Relaxed structures: AlIn5As6

A uniaxial stress strained AlIn5As6 along [010]. Positive strain is tensile. Indices refer to the conventional cell of the ordered crystal (Cm). On the cubic axes of the simpler crystal in which Al and In aren't told apart, [010] is of the type <110>. The atoms and the rest of the lattice relaxed, so that the only stress is the imposed one.

AlIn5As6 (Cm), -2% uniaxial strain along [010], relaxed in PBEsol (GPAW):
{"group": "Cm", "cell": {"a": 7.415, "b": 12.491, "c": 7.415, "beta": 109.97}, "sites": [["Al", "2a", 0.1259, 0, 0.3753], ["As", "2a", 0.0035, 0, 0.0195], ["As", "2a", 0.4828, 0, 0.495], ["As", "4b", 0.0043, 0.1582, 0.4964], ["As", "4b", 0.4997, 0.1679, 0.9992], ["In", "2a", 0.1266, 0.5, 0.8729], ["In", "4b", 0.1258, 0.1633, 0.8733], ["In", "4b", 0.1258, 0.3328, 0.3746]]}

AlIn5As6 (Cm), -1% uniaxial strain along [010], relaxed in PBEsol (GPAW):
{"group": "Cm", "cell": {"a": 7.388, "b": 12.619, "c": 7.388, "beta": 109.7}, "sites": [["Al", "2a", 0.1256, 0, 0.3756], ["As", "2a", 0.0038, 0, 0.0191], ["As", "2a", 0.4833, 0, 0.4947], ["As", "4b", 0.0001, 0.3321, 0.9988], ["As", "4b", 0.0048, 0.1583, 0.496], ["In", "2a", 0.126, 0.5, 0.8735], ["In", "4b", 0.1253, 0.1634, 0.8738], ["In", "4b", 0.1254, 0.3328, 0.3751]]}

AlIn5As6 (Cm), +1% uniaxial strain along [010], relaxed in PBEsol (GPAW):
{"group": "Cm", "cell": {"a": 7.327, "b": 12.873, "c": 7.335, "beta": 109.16}, "sites": [["Al", "2a", 0.1246, 0, 0.3762], ["As", "2a", 0.0047, 0, 0.0182], ["As", "2a", 0.4841, 0, 0.4938], ["As", "4b", 0.0013, 0.332, 0.9979], ["As", "4b", 0.006, 0.1584, 0.4952], ["In", "2a", 0.1246, 0.5, 0.8743], ["In", "4b", 0.1242, 0.1634, 0.8747], ["In", "4b", 0.1245, 0.3326, 0.3759]]}

AlIn5As6 (Cm), +2% uniaxial strain along [010], relaxed in PBEsol (GPAW):
{"group": "Cm", "cell": {"a": 7.299, "b": 13.001, "c": 7.307, "beta": 108.84}, "sites": [["Al", "2a", 0.1243, 0, 0.3765], ["As", "2a", 0.005, 0, 0.0178], ["As", "2a", 0.4845, 0, 0.4935], ["As", "4b", 0.0017, 0.332, 0.9975], ["As", "4b", 0.0064, 0.1585, 0.4948], ["In", "2a", 0.1241, 0.5, 0.8748], ["In", "4b", 0.1237, 0.1635, 0.8751], ["In", "4b", 0.1242, 0.3326, 0.3763]]}

AlIn5As6 (Cm), +2% uniaxial strain along [010], other dimensions held, relaxed in PBEsol (GPAW):
{"group": "Cm", "cell": {"a": 7.357, "b": 13.001, "c": 7.361, "beta": 109.44}, "sites": [["Al", "2a", 0.3757, 0.5, 0.6235], ["As", "2a", 0.0155, 0.5, 0.5065], ["As", "2a", 0.495, 0.5, 0.9824], ["As", "4b", 0.4937, 0.3415, 0.5051], ["As", "4b", 0.4984, 0.168, 0.0025], ["In", "2a", 0.3759, 0, 0.1251], ["In", "4b", 0.3758, 0.1673, 0.6238], ["In", "4b", 0.3761, 0.3365, 0.1248]]}
